Relaxed structures: SrCaHfZrO6

In SrCaHfZrO6, every Sr atom was replaced by Ba or Pb. Each began in the structure of SrCaHfZrO6, and the atoms and the lattice relaxed within its symmetry.

BaCaHfZrO6 (F-43m), unstable to distortion according to a learned potential, relaxed in r2SCAN (VASP):
{"group": "F-43m", "cell": {"a": 8.281}, "sites": [["Ba", "4c", 0.25, 0.25, 0.25], ["Ca", "4d", 0.25, 0.25, 0.75], ["Hf", "4a", 0, 0, 0], ["O", "24f", 0, 0, 0.2486], ["Zr", "4b", 0, 0, 0.5]]}

PbCaHfZrO6 (F-43m), unstable to distortion according to a learned potential, relaxed in r2SCAN (VASP):
{"group": "F-43m", "cell": {"a": 8.234}, "sites": [["Ca", "4d", 0.25, 0.25, 0.75], ["Hf", "4a", 0, 0, 0], ["O", "24f", 0, 0, 0.2486], ["Pb", "4c", 0.25, 0.25, 0.25], ["Zr", "4b", 0, 0, 0.5]]}

PbCaHfZrO6 (F-43m), unstable to distortion according to a learned potential, relaxed in PBEsol (VASP):
{"group": "F-43m", "cell": {"a": 8.209}, "sites": [["Ca", "4d", 0.25, 0.25, 0.75], ["Hf", "4a", 0, 0, 0], ["O", "24f", 0, 0, 0.2489], ["Pb", "4c", 0.25, 0.25, 0.25], ["Zr", "4b", 0, 0, 0.5]]}

BaCaHfZrO6 (F-43m), held on the lattice of SrCaHfZrO6, relaxed in r2SCAN (VASP):
{"group": "F-43m", "cell": {"a": 8.221}, "sites": [["Ba", "4c", 0.25, 0.25, 0.25], ["Ca", "4d", 0.25, 0.25, 0.75], ["Hf", "4a", 0, 0, 0], ["O", "24f", 0, 0, 0.2486], ["Zr", "4b", 0, 0, 0.5]]}

BaCaHfZrO6 (F-43m), held on the lattice of SrCaHfZrO6, relaxed in PBEsol (VASP):
{"group": "F-43m", "cell": {"a": 8.197}, "sites": [["Ba", "4c", 0.25, 0.25, 0.25], ["Ca", "4d", 0.25, 0.25, 0.75], ["Hf", "4a", 0, 0, 0], ["O", "24f", 0, 0, 0.2489], ["Zr", "4b", 0, 0, 0.5]]}
